Computed properties of BaLaAl2Ge2 (P-3m1)

The starting structure is a calculated one from the Alexandria database (agm004751795).

Method
r2SCAN: meta-GGA DFT (our DFT code), gave the structure
PBEsol: plane-wave DFT (our DFT code), relaxed for itself

Computing times, on virtual CPUs of a shared Intel Xeon server
Method | k-points | One run
r2SCAN (our DFT code) | 9×9×4 | 1.7 min on 1 CPU
PBEsol (our DFT code) | 9×9×4 | 62 s on 1 CPU
SCAN+rVV10 (VASP) | 9×9×4 | not given
r2SCAN+D3(BJ) (VASP) | 9×9×4 | not given
HSE06 (our DFT code) | 7×7×3 | 2 min on 2 CPUs
One run is the wall time to compute the 6-atom cell from scratch, at fixed geometry with those k-points, plus any analysis of its bands, orbitals and charges, which differs between methods.

The plasma energy is the unscreened one, from the bands' slopes on the Fermi surface, which was sampled on a fine grid of its own, and not on the k-mesh. It is not the plasmon's energy, which is shifted by transitions between bands. Among metals that have been measured, Drude fits to optical data mostly come within 10% of such values for simple and noble metals. They are up to about 40% lower for transition metals and their compounds, and lower still for strongly correlated ones. The mean over directions is a root mean square. The product ρλ of resistivity and mean free path follows from the Fermi surface alone, which was sampled on a fine grid of its own, and not on the k-mesh. It assumes one mean free path λ for all electrons, and gives neither ρ nor λ by itself. The smaller it is, the less resistivity a thin film's or wire's surfaces add. As a guide to real films it is rough: among metals that have been measured, fits to resistivity against thickness match it for some, and are larger for most, at times tenfold. The mean over directions is a harmonic one, and can be far from the value in any one direction: here the values in the basal plane and along c differ by a factor of up to 2.0.

Properties
Formation energy (eV/atom): r2SCAN gives −0.667, PBEsol gives −0.603
Volume per atom (Å³): r2SCAN gives 25.94, PBEsol gives 25.00
Drude plasma energy (mean over directions), in eV: r2SCAN gives 3.12, PBEsol gives 3.21
Resistivity times mean free path, ρλ (mean over directions), in 10⁻¹⁶ Ω m²: r2SCAN gives 26.4, PBEsol gives 23.8

It has no band gap in r2SCAN. It has none in HSE06 either.

Stability
At 0 K, PBEsol finds an imaginary vibration in a supercell of 192 atoms, which may only come from too few k-points.

Structure
data_BaLaAl2Ge2
_symmetry_space_group_name_H-M 'P-3m1'
_symmetry_Int_Tables_number 164
_cell_length_a 4.292
_cell_length_b 4.292
_cell_length_c 9.757
_cell_angle_alpha 90
_cell_angle_beta 90
_cell_angle_gamma 120
loop_
_atom_site_label
_atom_site_fract_x
_atom_site_fract_y
_atom_site_fract_z
Al1 0.3333 0.6667 0.2711
Ge1 0.6667 0.3333 0.2618
Ba1 0 0 0
La1 0 0 0.5